Relaxed structures: TiSe

In TiSe, one Ti atom in 18 was replaced by In or Sb. All runs used one cell of 36 atoms, in which the atoms and the lattice relaxed.

In substituting for Ti in TiSe (P63/mmc), 1 in 18, relaxed in r2SCAN:
{"group": "R-3m", "cell": {"a": 10.338, "c": 20.54}, "sites": [["In", "3a", 0, 0, 0], ["Se", "18h", 0.1034, 0.5517, 0.9203], ["Se", "18h", 0.1054, 0.5527, 0.5694], ["Se", "18h", 0.1104, 0.2208, 0.5875], ["Ti", "3b", 0, 0, 0.5], ["Ti", "6c", 0, 0, 0.1732], ["Ti", "6c", 0, 0, 0.3307], ["Ti", "18f", 0, 0.3114, 0], ["Ti", "18g", 0, 0.3134, 0.5]]}

In substituting for Ti in TiSe (P63/mmc), 1 in 18, relaxed in PBEsol:
{"group": "R-3m", "cell": {"a": 10.134, "c": 20.505}, "sites": [["In", "3a", 0, 0, 0], ["Se", "18h", 0.1039, 0.552, 0.5733], ["Se", "18h", 0.1057, 0.5528, 0.9182], ["Se", "18h", 0.1101, 0.2202, 0.5864], ["Ti", "3b", 0, 0, 0.5], ["Ti", "6c", 0, 0, 0.1703], ["Ti", "6c", 0, 0, 0.331], ["Ti", "18f", 0, 0.3252, 0], ["Ti", "18g", 0, 0.3186, 0.5]]}

In substituting for Ti in TiSe (P63/mmc), 1 in 18, relaxed in HSE06:
{"group": "R-3m", "cell": {"a": 10.179, "c": 20.617}, "sites": [["In", "3a", 0, 0, 0], ["Se", "18h", 0.1043, 0.5522, 0.92], ["Se", "18h", 0.1055, 0.5527, 0.5701], ["Se", "18h", 0.1102, 0.2204, 0.587], ["Ti", "3b", 0, 0, 0.5], ["Ti", "6c", 0, 0, 0.1724], ["Ti", "6c", 0, 0, 0.331], ["Ti", "18f", 0, 0.313, 0], ["Ti", "18g", 0, 0.3139, 0.5]]}
